Relaxed structures: MgZn2Te3

A uniaxial stress strained MgZn2Te3 along [100]. Positive strain is tensile. Indices refer to the conventional cell of the ordered crystal (Cm). On the hexagonal axes of the simpler crystal in which Mg and Zn aren't told apart, [100] is of the type <10-12>. The atoms and the rest of the lattice relaxed, so that the only stress is the imposed one.

MgZn2Te3 (Cm), relaxed in r2SCAN:
{"group": "Cm", "cell": {"a": 16.359, "b": 4.393, "c": 10.522, "beta": 105.91}, "sites": [["Mg", "2a", 0.2756, 0.5, 0.5531], ["Mg", "2a", 0.4445, 0, 0.8905], ["Te", "2a", 0.1004, 0.5, 0.0781], ["Te", "2a", 0.1499, 0.5, 0.6865], ["Te", "2a", 0.2646, 0, 0.3917], ["Te", "2a", 0.3148, 0, 0.0164], ["Te", "2a", 0.4346, 0.5, 0.73], ["Te", "2a", 0.4876, 0.5, 0.3459], ["Zn", "2a", 0.0564, 0, 0.6084], ["Zn", "2a", 0.1117, 0, 0.2239], ["Zn", "2a", 0.2194, 0.5, 0.9499], ["Zn", "2a", 0.3904, 0, 0.2757]]}

MgZn2Te3 (Cm), relaxed in PBEsol:
{"group": "Cm", "cell": {"a": 16.247, "b": 4.361, "c": 10.454, "beta": 106.0}, "sites": [["Mg", "2a", 0.2753, 0.5, 0.5533], ["Mg", "2a", 0.444, 0, 0.8904], ["Te", "2a", 0.1005, 0.5, 0.0789], ["Te", "2a", 0.1496, 0.5, 0.6876], ["Te", "2a", 0.265, 0, 0.3906], ["Te", "2a", 0.3141, 0, 0.0168], ["Te", "2a", 0.4353, 0.5, 0.729], ["Te", "2a", 0.4879, 0.5, 0.3456], ["Zn", "2a", 0.0568, 0, 0.6077], ["Zn", "2a", 0.1117, 0, 0.2241], ["Zn", "2a", 0.219, 0.5, 0.9505], ["Zn", "2a", 0.3909, 0, 0.2756]]}

MgZn2Te3 (Cm), +1% uniaxial strain along [100], relaxed in r2SCAN:
{"group": "Cm", "cell": {"a": 16.523, "b": 4.384, "c": 10.479, "beta": 105.93}, "sites": [["Mg", "2a", 0.2759, 0.5, 0.5542], ["Mg", "2a", 0.4447, 0, 0.8914], ["Te", "2a", 0.1005, 0.5, 0.0775], ["Te", "2a", 0.1497, 0.5, 0.6859], ["Te", "2a", 0.2646, 0, 0.3913], ["Te", "2a", 0.3147, 0, 0.0157], ["Te", "2a", 0.4346, 0.5, 0.7295], ["Te", "2a", 0.4876, 0.5, 0.3452], ["Zn", "2a", 0.0562, 0, 0.6087], ["Zn", "2a", 0.112, 0, 0.2246], ["Zn", "2a", 0.2193, 0.5, 0.95], ["Zn", "2a", 0.3903, 0, 0.276]]}

MgZn2Te3 (Cm), +1% uniaxial strain along [100], relaxed in PBEsol:
{"group": "Cm", "cell": {"a": 16.409, "b": 4.352, "c": 10.409, "beta": 106.01}, "sites": [["Mg", "2a", 0.2755, 0.5, 0.5545], ["Mg", "2a", 0.4443, 0, 0.8915], ["Te", "2a", 0.1006, 0.5, 0.0784], ["Te", "2a", 0.1493, 0.5, 0.6869], ["Te", "2a", 0.265, 0, 0.3902], ["Te", "2a", 0.314, 0, 0.016], ["Te", "2a", 0.4353, 0.5, 0.7285], ["Te", "2a", 0.4878, 0.5, 0.3449], ["Zn", "2a", 0.0565, 0, 0.6079], ["Zn", "2a", 0.1121, 0, 0.2249], ["Zn", "2a", 0.2189, 0.5, 0.9506], ["Zn", "2a", 0.3908, 0, 0.2758]]}

MgZn2Te3 (Cm), +2% uniaxial strain along [100], relaxed in r2SCAN:
{"group": "Cm", "cell": {"a": 16.687, "b": 4.376, "c": 10.435, "beta": 105.95}, "sites": [["Mg", "2a", 0.2761, 0.5, 0.5553], ["Mg", "2a", 0.4449, 0, 0.8925], ["Te", "2a", 0.1006, 0.5, 0.077], ["Te", "2a", 0.1494, 0.5, 0.6852], ["Te", "2a", 0.2646, 0, 0.391], ["Te", "2a", 0.3145, 0, 0.015], ["Te", "2a", 0.4346, 0.5, 0.729], ["Te", "2a", 0.4875, 0.5, 0.3445], ["Zn", "2a", 0.0559, 0, 0.6089], ["Zn", "2a", 0.1124, 0, 0.2254], ["Zn", "2a", 0.2192, 0.5, 0.9501], ["Zn", "2a", 0.3902, 0, 0.2762]]}

MgZn2Te3 (Cm), +2% uniaxial strain along [100], relaxed in PBEsol:
{"group": "Cm", "cell": {"a": 16.572, "b": 4.344, "c": 10.363, "beta": 106.02}, "sites": [["Mg", "2a", 0.2758, 0.5, 0.5557], ["Mg", "2a", 0.4445, 0, 0.8926], ["Te", "2a", 0.1008, 0.5, 0.0779], ["Te", "2a", 0.149, 0.5, 0.6861], ["Te", "2a", 0.265, 0, 0.3899], ["Te", "2a", 0.3138, 0, 0.0152], ["Te", "2a", 0.4353, 0.5, 0.7281], ["Te", "2a", 0.4877, 0.5, 0.3441], ["Zn", "2a", 0.0562, 0, 0.6081], ["Zn", "2a", 0.1124, 0, 0.2257], ["Zn", "2a", 0.2188, 0.5, 0.9506], ["Zn", "2a", 0.3906, 0, 0.276]]}

MgZn2Te3 (Cm), +3% uniaxial strain along [100], relaxed in r2SCAN:
{"group": "Cm", "cell": {"a": 16.851, "b": 4.369, "c": 10.391, "beta": 106.0}, "sites": [["Mg", "2a", 0.2763, 0.5, 0.5565], ["Mg", "2a", 0.445, 0, 0.8935], ["Te", "2a", 0.1008, 0.5, 0.0765], ["Te", "2a", 0.1491, 0.5, 0.6844], ["Te", "2a", 0.2647, 0, 0.3908], ["Te", "2a", 0.3143, 0, 0.0142], ["Te", "2a", 0.4347, 0.5, 0.7286], ["Te", "2a", 0.4874, 0.5, 0.3437], ["Zn", "2a", 0.0557, 0, 0.6091], ["Zn", "2a", 0.1127, 0, 0.2261], ["Zn", "2a", 0.2191, 0.5, 0.9501], ["Zn", "2a", 0.3901, 0, 0.2764]]}

MgZn2Te3 (Cm), +3% uniaxial strain along [100], relaxed in PBEsol:
{"group": "Cm", "cell": {"a": 16.735, "b": 4.337, "c": 10.316, "beta": 106.06}, "sites": [["Mg", "2a", 0.276, 0.5, 0.557], ["Mg", "2a", 0.4448, 0, 0.8938], ["Te", "2a", 0.101, 0.5, 0.0774], ["Te", "2a", 0.1486, 0.5, 0.6852], ["Te", "2a", 0.2651, 0, 0.3897], ["Te", "2a", 0.3136, 0, 0.0143], ["Te", "2a", 0.4354, 0.5, 0.7277], ["Te", "2a", 0.4876, 0.5, 0.3432], ["Zn", "2a", 0.0559, 0, 0.6083], ["Zn", "2a", 0.1128, 0, 0.2265], ["Zn", "2a", 0.2187, 0.5, 0.9507], ["Zn", "2a", 0.3905, 0, 0.2762]]}

MgZn2Te3 (Cm), +3% uniaxial strain along [100], other dimensions held, relaxed in r2SCAN:
{"group": "Cm", "cell": {"a": 16.85, "b": 4.393, "c": 10.546, "beta": 106.37}, "sites": [["Mg", "2a", 0.2758, 0.5, 0.5551], ["Mg", "2a", 0.4444, 0, 0.8922], ["Te", "2a", 0.1006, 0.5, 0.0766], ["Te", "2a", 0.1497, 0.5, 0.6855], ["Te", "2a", 0.2648, 0, 0.3907], ["Te", "2a", 0.3147, 0, 0.0154], ["Te", "2a", 0.4347, 0.5, 0.7287], ["Te", "2a", 0.4879, 0.5, 0.3448], ["Zn", "2a", 0.0557, 0, 0.6092], ["Zn", "2a", 0.1125, 0, 0.2252], ["Zn", "2a", 0.219, 0.5, 0.9504], ["Zn", "2a", 0.3902, 0, 0.2764]]}

MgZn2Te3 (Cm), +3% uniaxial strain along [100], other dimensions held, relaxed in PBEsol:
{"group": "Cm", "cell": {"a": 16.734, "b": 4.361, "c": 10.478, "beta": 106.45}, "sites": [["Mg", "2a", 0.2755, 0.5, 0.5554], ["Mg", "2a", 0.4441, 0, 0.8923], ["Te", "2a", 0.1009, 0.5, 0.0774], ["Te", "2a", 0.1493, 0.5, 0.6864], ["Te", "2a", 0.2652, 0, 0.3895], ["Te", "2a", 0.314, 0, 0.0157], ["Te", "2a", 0.4354, 0.5, 0.7277], ["Te", "2a", 0.4882, 0.5, 0.3444], ["Zn", "2a", 0.056, 0, 0.6085], ["Zn", "2a", 0.1125, 0, 0.2254], ["Zn", "2a", 0.2185, 0.5, 0.9509], ["Zn", "2a", 0.3906, 0, 0.2762]]}
